Crystal record: CdFe2TiO6 (R3)

The starting structure is that of MgMnTi2O6 (R3), with Mn replaced by Fe, Mg replaced by Cd, and the Ti on one of its sites replaced by Fe.

Method
VASP relaxed the atoms and the lattice in PBE+U, with PBE PAW potentials (O, Ti_pv, Fe_pv, Cd), a 520 eV cutoff, Gaussian smearing of 0.05 eV, U = 5.3 eV on Fe d and 5×5×5 k-points along the computed cell's own vectors. r2SCAN was run once at that geometry, with no U, from the same starting spins. The spins are collinear and spin–orbit coupling is left out, so no moment has an orbital part. An atom's moment is the part within a sphere round it, so the atoms' moments needn't add up to the cell's. In a test, such moments on V to Ni lay typically 0.2 to 0.4 μB from measured ordered moments. In a test, a search of spin orders like the one below ended with antiparallel spins for three in four known antiferromagnets, and with parallel ones for seven in eight ferromagnets.

Computing times, on virtual CPUs of a shared Intel Xeon server
Method | k-points | Work | Runs | Total CPU time
PBE+U (VASP) | 5×5×5 | 1 cell of 10 atoms, relaxed | 7 | 57 min
r2SCAN (VASP) | 5×5×5 | 1 cell of 10 atoms, fixed geometry | 1 | 6.9 min
A total includes any relaxation, mostly from another method's geometry, and further runs for band edges, spin states, other properties or references, whose cells and meshes can differ.

The PBE+U formation energy is against the pure elements, each relaxed by the same method but with no U on Fe. It includes the fitted corrections of Wang et al. (2021) that the Materials Project uses: −0.687 eV for each O and −2.256 eV for each Fe. In a test on known compounds, such values lay typically 0.05 eV per atom from measured enthalpies, and over 0.18 in one case of ten. It doesn't show whether the crystal is stable against other compounds.

Structure
The crystal is trigonal (R3). Its 10-atom cell in extended XYZ format, in Å:
10
Lattice="2.624 1.515 4.7086 -2.624 1.515 4.7086 0 -3.0299 4.7086" pbc="T T T"
O 1.161 -1.755 5.878
O -2.101 -0.128 5.878
O 0.94 1.883 5.878
O -0.909 1.517 8.107
O 1.768 0.028 8.107
O -0.859 -1.545 8.107
Ti 0 0 12.051
Fe 0 0 2.121
Fe 0 0 9.133
Cd 0 0 5.25

Spin moments in μB, in the same order of atoms:
PBE+U: 0.02 0.02 0.02 −0.01 −0.01 −0.01 −0.04 4.24 −4.25 0.01
r2SCAN: 0.04 0.04 0.04 −0.02 −0.02 −0.02 −0.04 4.02 −4.04 0.01

Results
Net spin moment of the 10-atom cell: PBE+U gives 0.00 μB, r2SCAN gives 0.00 μB
Formation energy: PBE+U gives −2.160 eV/atom
Volume: PBE+U gives 11.23 Å³ per atom

In PBE+U the state given has antiparallel spins that cancel, and a gap at the computed k-points. Its spins started with sizes of 5 μB on Fe. The crystal was first relaxed from a start with parallel spins, and two other patterns of signs were then tried at that geometry. The lower lay 142 meV per atom of Fe below the first state, so it was relaxed in its turn and is the one given. The first had parallel spins, with a net moment of 10.00 μB for this cell. An order that wasn't tried may lie lower. The relaxation kept the symmetry of the atoms and their starting spins. Any distortions of under 0.02 Å were then averaged out.